Computed properties of HfMoSe5 (I4mm)

This crystal was built from TiMoO5 (I4mm; itself made from Ta2O5 by substitution) by replacing Ti by Hf, then replacing O by Se.

How was it computed?
VASP relaxed the cell in PBEsol, with PBE PAW potentials (Se, Mo_sv, Hf_pv), a 520 eV cutoff, Gaussian smearing of 0.1 eV. A copy was also relaxed with the machine-learned potential PET-MAD-S 1.6.

Computing times, on virtual CPUs of a shared server
Method | k-points | One run
PBEsol (VASP) | 8×8×8 | 4.7 min on 2 CPUs
r2SCAN+rVV10 (VASP) | 8×8×8 | 10 min on 4 CPUs
PET-MAD-S 1.6 | n/a | under 1 s on 1 CPU
One run is the wall time to compute the 7-atom cell from scratch, at fixed geometry with those k-points, plus any analysis of its bands, orbitals and charges, which differs between methods.

A machine-learned potential finds that this structure, once disturbed, distorts and gains at least 186 meV per atom. The density of states is a broadened average over interpolated bands, and can be 20% or more from the value at the Fermi level itself.

Where are the atoms?
data_HfMoSe5
_symmetry_space_group_name_H-M 'I4mm'
_symmetry_Int_Tables_number 107
_cell_length_a 6.711
_cell_length_b 6.711
_cell_length_c 12.275
_cell_angle_alpha 90
_cell_angle_beta 90
_cell_angle_gamma 90
loop_
_atom_site_label
_atom_site_fract_x
_atom_site_fract_y
_atom_site_fract_z
Se1 0 0 0.0088
Se2 0.2468 0.2468 0.2457
Hf1 0 0 0.8091
Mo1 0 0 0.1993

What does the calculation predict?
Formation energy (eV/atom): PBEsol gives −0.204
Volume per atom (Å³): PBEsol gives 39.49, PET-MAD-S 1.6 gives 40.35
Density of states at E_F (states/eV per atom): PBEsol gives 0.62
Highest phonon at Γ (cm⁻¹): PET-MAD-S 1.6 gives 292

It has no band gap in PBEsol, and the states at the Fermi level are mainly Mo d and Se p.

What is known of its stability?
At 0 K, local-orbital PBE in the program CP2K finds it unstable, with imaginary vibration at the zone centre (down to 33i cm⁻¹).